Relaxed structures: MgAgAl4

Biaxial strain was applied to MgAgAl4 in the (001) plane. Positive strain is tensile. Indices refer to the conventional cell of the ordered crystal (C2/m). The atoms and the rest of the lattice relaxed, so that the only stress is the imposed one.

MgAgAl4 (C2/m), relaxed in r2SCAN (our DFT code):
{"group": "C2/m", "cell": {"a": 4.987, "b": 8.679, "c": 5.034, "beta": 109.64}, "sites": [["Ag", "2d", 0, 0.5, 0.5], ["Al", "4g", 0, 0.332, 0], ["Al", "4h", 0, 0.1739, 0.5], ["Mg", "2a", 0, 0, 0]]}

MgAgAl4 (C2/m), relaxed in PBEsol (our DFT code):
{"group": "C2/m", "cell": {"a": 4.98, "b": 8.664, "c": 5.04, "beta": 109.57}, "sites": [["Ag", "2d", 0, 0.5, 0.5], ["Al", "4g", 0, 0.333, 0], ["Al", "4h", 0, 0.1731, 0.5], ["Mg", "2a", 0, 0, 0]]}

MgAgAl4 (C2/m), relaxed in mBEEF (VASP):
{"group": "C2/m", "cell": {"a": 4.942, "b": 8.653, "c": 5.01, "beta": 109.34}, "sites": [["Ag", "2d", 0, 0.5, 0.5], ["Al", "4g", 0, 0.3305, 0], ["Al", "4h", 0, 0.1731, 0.5], ["Mg", "2a", 0, 0, 0]]}

MgAgAl4 (C2/m), relaxed in HSE06 (our DFT code):
{"group": "C2/m", "cell": {"a": 5.093, "b": 8.807, "c": 4.945, "beta": 109.37}, "sites": [["Ag", "2d", 0, 0.5, 0.5], ["Al", "4g", 0, 0.3325, 0], ["Al", "4h", 0, 0.1754, 0.5], ["Mg", "2a", 0, 0, 0]]}

MgAgAl4 (C2/m), relaxed in vdW-DF (SIESTA):
{"group": "C2/m", "cell": {"a": 5.107, "b": 8.931, "c": 5.163, "beta": 109.82}, "sites": [["Ag", "2d", 0, 0.5, 0.5], ["Al", "4g", 0, 0.3317, 0], ["Al", "4h", 0, 0.1739, 0.5], ["Mg", "2a", 0, 0, 0]]}

MgAgAl4 (C2/m), +0.8% biaxial strain in the (001) plane, relaxed in r2SCAN (our DFT code):
{"group": "C2/m", "cell": {"a": 5.027, "b": 8.747, "c": 4.999, "beta": 109.89}, "sites": [["Ag", "2d", 0, 0.5, 0.5], ["Al", "4g", 0, 0.332, 0], ["Al", "4h", 0, 0.1749, 0.5], ["Mg", "2a", 0, 0, 0]]}

MgAgAl4 (C2/m), +0.8% biaxial strain in the (001) plane, relaxed in PBEsol (our DFT code):
{"group": "C2/m", "cell": {"a": 5.02, "b": 8.733, "c": 5.005, "beta": 109.82}, "sites": [["Ag", "2d", 0, 0.5, 0.5], ["Al", "4g", 0, 0.3332, 0], ["Al", "4h", 0, 0.174, 0.5], ["Mg", "2a", 0, 0, 0]]}

MgAgAl4 (C2/m), +0.8% biaxial strain in the (001) plane, relaxed in mBEEF (VASP):
{"group": "C2/m", "cell": {"a": 4.979, "b": 8.721, "c": 4.973, "beta": 109.68}, "sites": [["Ag", "2d", 0, 0.5, 0.5], ["Al", "4g", 0, 0.3305, 0], ["Al", "4h", 0, 0.1738, 0.5], ["Mg", "2a", 0, 0, 0]]}

MgAgAl4 (C2/m), +0.8% biaxial strain in the (001) plane, relaxed in HSE06 (our DFT code):
{"group": "C2/m", "cell": {"a": 5.132, "b": 8.876, "c": 4.925, "beta": 109.83}, "sites": [["Ag", "2d", 0, 0.5, 0.5], ["Al", "4g", 0, 0.3331, 0], ["Al", "4h", 0, 0.1764, 0.5], ["Mg", "2a", 0, 0, 0]]}

MgAgAl4 (C2/m), +0.8% biaxial strain in the (001) plane, relaxed in vdW-DF (SIESTA):
{"group": "C2/m", "cell": {"a": 5.15, "b": 9.003, "c": 5.119, "beta": 110.08}, "sites": [["Ag", "2d", 0, 0.5, 0.5], ["Al", "4g", 0, 0.3319, 0], ["Al", "4h", 0, 0.1747, 0.5], ["Mg", "2a", 0, 0, 0]]}

MgAgAl4 (C2/m), +1.6% biaxial strain in the (001) plane, relaxed in r2SCAN (our DFT code):
{"group": "C2/m", "cell": {"a": 5.067, "b": 8.816, "c": 4.955, "beta": 110.17}, "sites": [["Ag", "2d", 0, 0.5, 0.5], ["Al", "4g", 0, 0.3322, 0], ["Al", "4h", 0, 0.1756, 0.5], ["Mg", "2a", 0, 0, 0]]}

MgAgAl4 (C2/m), +1.6% biaxial strain in the (001) plane, relaxed in PBEsol (our DFT code):
{"group": "C2/m", "cell": {"a": 5.06, "b": 8.802, "c": 4.961, "beta": 110.16}, "sites": [["Ag", "2d", 0, 0.5, 0.5], ["Al", "4g", 0, 0.3334, 0], ["Al", "4h", 0, 0.1748, 0.5], ["Mg", "2a", 0, 0, 0]]}

MgAgAl4 (C2/m), +1.6% biaxial strain in the (001) plane, relaxed in mBEEF (VASP):
{"group": "C2/m", "cell": {"a": 5.019, "b": 8.791, "c": 4.912, "beta": 110.0}, "sites": [["Ag", "2d", 0, 0.5, 0.5], ["Al", "4g", 0, 0.3304, 0], ["Al", "4h", 0, 0.1741, 0.5], ["Mg", "2a", 0, 0, 0]]}

MgAgAl4 (C2/m), +1.6% biaxial strain in the (001) plane, relaxed in HSE06 (our DFT code):
{"group": "C2/m", "cell": {"a": 5.173, "b": 8.946, "c": 4.9, "beta": 110.04}, "sites": [["Ag", "2d", 0, 0.5, 0.5], ["Al", "4g", 0, 0.3334, 0], ["Al", "4h", 0, 0.178, 0.5], ["Mg", "2a", 0, 0, 0]]}

MgAgAl4 (C2/m), +1.6% biaxial strain in the (001) plane, relaxed in vdW-DF (SIESTA):
{"group": "C2/m", "cell": {"a": 5.191, "b": 9.074, "c": 5.061, "beta": 110.38}, "sites": [["Ag", "2d", 0, 0.5, 0.5], ["Al", "4g", 0, 0.3323, 0], ["Al", "4h", 0, 0.1756, 0.5], ["Mg", "2a", 0, 0, 0]]}

MgAgAl4 (C2/m), +2.4% biaxial strain in the (001) plane, relaxed in r2SCAN (our DFT code):
{"group": "C2/m", "cell": {"a": 5.107, "b": 8.885, "c": 4.908, "beta": 110.41}, "sites": [["Ag", "2d", 0, 0.5, 0.5], ["Al", "4g", 0, 0.3325, 0], ["Al", "4h", 0, 0.1763, 0.5], ["Mg", "2a", 0, 0, 0]]}

MgAgAl4 (C2/m), +2.4% biaxial strain in the (001) plane, relaxed in PBEsol (our DFT code):
{"group": "C2/m", "cell": {"a": 5.1, "b": 8.871, "c": 4.907, "beta": 110.37}, "sites": [["Ag", "2d", 0, 0.5, 0.5], ["Al", "4g", 0, 0.3337, 0], ["Al", "4h", 0, 0.1754, 0.5], ["Mg", "2a", 0, 0, 0]]}

MgAgAl4 (C2/m), +2.4% biaxial strain in the (001) plane, relaxed in mBEEF (VASP):
{"group": "C2/m", "cell": {"a": 5.058, "b": 8.86, "c": 4.853, "beta": 110.15}, "sites": [["Ag", "2d", 0, 0.5, 0.5], ["Al", "4g", 0, 0.3306, 0], ["Al", "4h", 0, 0.1746, 0.5], ["Mg", "2a", 0, 0, 0]]}

MgAgAl4 (C2/m), +2.4% biaxial strain in the (001) plane, relaxed in HSE06 (our DFT code):
{"group": "C2/m", "cell": {"a": 5.214, "b": 9.017, "c": 4.883, "beta": 110.35}, "sites": [["Ag", "2d", 0, 0.5, 0.5], ["Al", "4g", 0, 0.3339, 0], ["Al", "4h", 0, 0.1796, 0.5], ["Mg", "2a", 0, 0, 0]]}

MgAgAl4 (C2/m), +2.4% biaxial strain in the (001) plane, relaxed in vdW-DF (SIESTA):
{"group": "C2/m", "cell": {"a": 5.232, "b": 9.145, "c": 5.001, "beta": 110.62}, "sites": [["Ag", "2d", 0, 0.5, 0.5], ["Al", "4g", 0, 0.3327, 0], ["Al", "4h", 0, 0.1764, 0.5], ["Mg", "2a", 0, 0, 0]]}

MgAgAl4 (C2/m), +2.4% biaxial strain in the (001) plane, other dimensions held, relaxed in r2SCAN (our DFT code):
{"group": "C2/m", "cell": {"a": 5.107, "b": 8.885, "c": 5.05, "beta": 110.09}, "sites": [["Ag", "2d", 0, 0.5, 0.5], ["Al", "4g", 0, 0.3323, 0], ["Al", "4h", 0, 0.1767, 0.5], ["Mg", "2a", 0, 0, 0]]}

MgAgAl4 (C2/m), +2.4% biaxial strain in the (001) plane, other dimensions held, relaxed in PBEsol (our DFT code):
{"group": "C2/m", "cell": {"a": 5.1, "b": 8.871, "c": 5.054, "beta": 110.01}, "sites": [["Ag", "2d", 0, 0.5, 0.5], ["Al", "4g", 0, 0.3336, 0], ["Al", "4h", 0, 0.1756, 0.5], ["Mg", "2a", 0, 0, 0]]}

MgAgAl4 (C2/m), +2.4% biaxial strain in the (001) plane, other dimensions held, relaxed in mBEEF (VASP):
{"group": "C2/m", "cell": {"a": 5.058, "b": 8.86, "c": 5.027, "beta": 109.83}, "sites": [["Ag", "2d", 0, 0.5, 0.5], ["Al", "4g", 0, 0.3306, 0], ["Al", "4h", 0, 0.1753, 0.5], ["Mg", "2a", 0, 0, 0]]}

MgAgAl4 (C2/m), +2.4% biaxial strain in the (001) plane, other dimensions held, relaxed in HSE06 (our DFT code):
{"group": "C2/m", "cell": {"a": 5.214, "b": 9.017, "c": 4.963, "beta": 109.89}, "sites": [["Ag", "2d", 0, 0.5, 0.5], ["Al", "4g", 0, 0.3335, 0], ["Al", "4h", 0, 0.1789, 0.5], ["Mg", "2a", 0, 0, 0]]}

MgAgAl4 (C2/m), +2.4% biaxial strain in the (001) plane, other dimensions held, relaxed in vdW-DF (SIESTA):
{"group": "C2/m", "cell": {"a": 5.232, "b": 9.145, "c": 5.175, "beta": 110.25}, "sites": [["Ag", "2d", 0, 0.5, 0.5], ["Al", "4g", 0, 0.3326, 0], ["Al", "4h", 0, 0.1761, 0.5], ["Mg", "2a", 0, 0, 0]]}
